Computed properties of Ca3Bi2Sb (P63/mcm)

The starting structure is a calculated one, made by putting other elements into a structure from the Materials Project or the Crystallography Open Database and relaxing it with the learned potential PET-OMat.

We optimised the atoms and lattice with plane-wave r2SCAN in our DFT code, keeping the symmetry. For comparison we relaxed it with PBEsol (our DFT code) and the machine-learned potential MACE-MPA-0.

Computing times, on virtual CPUs of a shared AMD EPYC server
Method | k-points | One run
r2SCAN (our DFT code) | 4×4×4 | 66 s on 1 CPU
r2SCAN (VASP) | 4×4×4 | not given
PBEsol (our DFT code) | 4×4×4 | 37 s on 1 CPU
r2SCAN+SOC (our DFT code) | 4×4×4 | 47 s on 4 CPUs
SCAN+rVV10 (VASP) | 4×4×4 | not given
HSE12 (our DFT code) | 3×3×3 | 69 s on 2 CPUs
HSE06 (VASP) | 2×2×2 | not given
MACE-MPA-0 | n/a | under 1 s on 1 CPU
One run is the wall time to compute the 12-atom cell from scratch, at fixed geometry with those k-points, plus any analysis of its bands, orbitals and charges, which differs between methods. Semilocal runs correct the energies, forces and stresses of HSE12 (our DFT code) for a coarse k-mesh, and a single run's time leaves them out.

The crystal is hexagonal (P63/mcm). Its primitive cell in fractional coordinates:
a, b, c = 8.369, 8.369, 6.754 Å; α, β, γ = 90°, 90°, 120°
Ca 0.3253 0 0.25
Ca 0.6747 0 0.75
Ca 0.3253 0.3253 0.75
Ca 0.6747 0.6747 0.25
Ca 0 0.3253 0.25
Ca 0 0.6747 0.75
Sb 0 0 0
Sb 0 0 0.5
Bi 0.3333 0.6667 0
Bi 0.6667 0.3333 0
Bi 0.6667 0.3333 0.5
Bi 0.3333 0.6667 0.5

Property | Method and value
Formation energy (eV/atom) | r2SCAN gives −0.968, PBEsol gives −0.828, MACE-MPA-0 gives −0.834
Volume per atom (Å³) | r2SCAN gives 34.14, PBEsol gives 33.03, MACE-MPA-0 gives 34.70
Bulk modulus (GPa) | PBEsol gives 37, MACE-MPA-0 gives 37
Shear modulus (GPa) | PBEsol gives 14, MACE-MPA-0 gives 20
Debye temperature from elasticity (K) | PBEsol gives 166, MACE-MPA-0 gives 199
Highest TO phonon at Γ (cm⁻¹) | PBEsol gives 179, MACE-MPA-0 gives 177

It has no band gap in r2SCAN. It has none in HSE12 either.

At 0 K, PBEsol finds no imaginary vibration at the zone centre.